Relaxed structures: Ga2AlB2P5

The B and Ga atoms of Ga2AlB2P5 were arranged in different patterns on the sites that they share. All patterns used one cell of 20 atoms with 8 of these sites, and the atoms and the lattice relaxed.

Ga2AlB2P5 (R3m), R3m order with 14% unlike pairs, relaxed in r2SCAN (VASP):
{"group": "R3m", "cell": {"a": 3.604, "c": 44.76}, "sites": [["Al", "3a", 0, 0, 0.206], ["B", "3a", 0, 0, 0.6059], ["B", "3a", 0, 0, 0.9967], ["Ga", "3a", 0, 0, 0.3943], ["Ga", "3a", 0, 0, 0.7999], ["P", "3a", 0, 0, 0.0406], ["P", "3a", 0, 0, 0.2589], ["P", "3a", 0, 0, 0.4462], ["P", "3a", 0, 0, 0.6496], ["P", "3a", 0, 0, 0.852]]}

Ga2AlB2P5 (R3m), R3m order with 14% unlike pairs, relaxed in PBEsol (VASP):
{"group": "R3m", "cell": {"a": 3.587, "c": 44.743}, "sites": [["Al", "3a", 0, 0, 0.2063], ["B", "3a", 0, 0, 0.606], ["B", "3a", 0, 0, 0.9965], ["Ga", "3a", 0, 0, 0.3942], ["Ga", "3a", 0, 0, 0.7999], ["P", "3a", 0, 0, 0.0403], ["P", "3a", 0, 0, 0.2594], ["P", "3a", 0, 0, 0.446], ["P", "3a", 0, 0, 0.6497], ["P", "3a", 0, 0, 0.8518]]}

Ga2AlB2P5 (R3m), R3m order with 43% unlike pairs, relaxed in r2SCAN (VASP):
{"group": "R3m", "cell": {"a": 3.604, "c": 44.816}, "sites": [["Al", "3a", 0, 0, 0.203], ["B", "3a", 0, 0, 0.3996], ["B", "3a", 0, 0, 0.6029], ["Ga", "3a", 0, 0, 0.0003], ["Ga", "3a", 0, 0, 0.797], ["P", "3a", 0, 0, 0.0526], ["P", "3a", 0, 0, 0.2558], ["P", "3a", 0, 0, 0.4433], ["P", "3a", 0, 0, 0.6466], ["P", "3a", 0, 0, 0.8489]]}

Ga2AlB2P5 (R3m), R3m order with 43% unlike pairs, relaxed in PBEsol (VASP):
{"group": "R3m", "cell": {"a": 3.587, "c": 44.803}, "sites": [["Al", "3a", 0, 0, 0.2032], ["B", "3a", 0, 0, 0.3993], ["B", "3a", 0, 0, 0.6029], ["Ga", "3a", 0, 0, 0.0005], ["Ga", "3a", 0, 0, 0.7969], ["P", "3a", 0, 0, 0.0527], ["P", "3a", 0, 0, 0.2562], ["P", "3a", 0, 0, 0.443], ["P", "3a", 0, 0, 0.6466], ["P", "3a", 0, 0, 0.8487]]}

Ga2AlB2P5 (R3m), R3m order with 36% unlike pairs, relaxed in r2SCAN (VASP):
{"group": "R3m", "cell": {"a": 3.602, "c": 89.584}, "sites": [["Al", "3a", 0, 0, 0.3992], ["Al", "3a", 0, 0, 0.8993], ["B", "3a", 0, 0, 0.1993], ["B", "3a", 0, 0, 0.301], ["B", "3a", 0, 0, 0.8009], ["B", "3a", 0, 0, 0.9964], ["Ga", "3a", 0, 0, 0.1022], ["Ga", "3a", 0, 0, 0.5006], ["Ga", "3a", 0, 0, 0.6023], ["Ga", "3a", 0, 0, 0.696], ["P", "3a", 0, 0, 0.0762], ["P", "3a", 0, 0, 0.1774], ["P", "3a", 0, 0, 0.2791], ["P", "3a", 0, 0, 0.373], ["P", "3a", 0, 0, 0.4744], ["P", "3a", 0, 0, 0.5763], ["P", "3a", 0, 0, 0.6698], ["P", "3a", 0, 0, 0.779], ["P", "3a", 0, 0, 0.8729], ["P", "3a", 0, 0, 0.9746]]}

Ga2AlB2P5 (R3m), R3m order with 36% unlike pairs, relaxed in PBEsol (VASP):
{"group": "R3m", "cell": {"a": 3.586, "c": 89.561}, "sites": [["Al", "3a", 0, 0, 0.1008], ["Al", "3a", 0, 0, 0.6009], ["B", "3a", 0, 0, 0.0036], ["B", "3a", 0, 0, 0.1989], ["B", "3a", 0, 0, 0.6988], ["B", "3a", 0, 0, 0.8007], ["Ga", "3a", 0, 0, 0.3042], ["Ga", "3a", 0, 0, 0.3977], ["Ga", "3a", 0, 0, 0.4995], ["Ga", "3a", 0, 0, 0.8978], ["P", "3a", 0, 0, 0.0254], ["P", "3a", 0, 0, 0.1273], ["P", "3a", 0, 0, 0.2208], ["P", "3a", 0, 0, 0.3303], ["P", "3a", 0, 0, 0.4235], ["P", "3a", 0, 0, 0.5256], ["P", "3a", 0, 0, 0.6271], ["P", "3a", 0, 0, 0.7207], ["P", "3a", 0, 0, 0.8225], ["P", "3a", 0, 0, 0.9236]]}

Ga2AlB2P5 (R3m), R3m order with 29% unlike pairs, relaxed in r2SCAN (VASP):
{"group": "R3m", "cell": {"a": 3.6, "c": 89.653}, "sites": [["Al", "3a", 0, 0, 0.4028], ["Al", "3a", 0, 0, 0.8955], ["B", "3a", 0, 0, 0], ["B", "3a", 0, 0, 0.1019], ["B", "3a", 0, 0, 0.1956], ["B", "3a", 0, 0, 0.5003], ["Ga", "3a", 0, 0, 0.3013], ["Ga", "3a", 0, 0, 0.5985], ["Ga", "3a", 0, 0, 0.6996], ["Ga", "3a", 0, 0, 0.8015], ["P", "3a", 0, 0, 0.0799], ["P", "3a", 0, 0, 0.1738], ["P", "3a", 0, 0, 0.2754], ["P", "3a", 0, 0, 0.3766], ["P", "3a", 0, 0, 0.4784], ["P", "3a", 0, 0, 0.5726], ["P", "3a", 0, 0, 0.6735], ["P", "3a", 0, 0, 0.7754], ["P", "3a", 0, 0, 0.8691], ["P", "3a", 0, 0, 0.9782]]}

Ga2AlB2P5 (R3m), R3m order with 29% unlike pairs, relaxed in PBEsol (VASP):
{"group": "R3m", "cell": {"a": 3.584, "c": 89.653}, "sites": [["Al", "3a", 0, 0, 0.1047], ["Al", "3a", 0, 0, 0.5972], ["B", "3a", 0, 0, 0.4997], ["B", "3a", 0, 0, 0.8045], ["B", "3a", 0, 0, 0.8979], ["B", "3a", 0, 0, 0.9999], ["Ga", "3a", 0, 0, 0.1985], ["Ga", "3a", 0, 0, 0.3005], ["Ga", "3a", 0, 0, 0.4015], ["Ga", "3a", 0, 0, 0.6987], ["P", "3a", 0, 0, 0.0217], ["P", "3a", 0, 0, 0.1312], ["P", "3a", 0, 0, 0.2245], ["P", "3a", 0, 0, 0.3266], ["P", "3a", 0, 0, 0.4274], ["P", "3a", 0, 0, 0.5215], ["P", "3a", 0, 0, 0.6234], ["P", "3a", 0, 0, 0.7246], ["P", "3a", 0, 0, 0.8263], ["P", "3a", 0, 0, 0.9198]]}
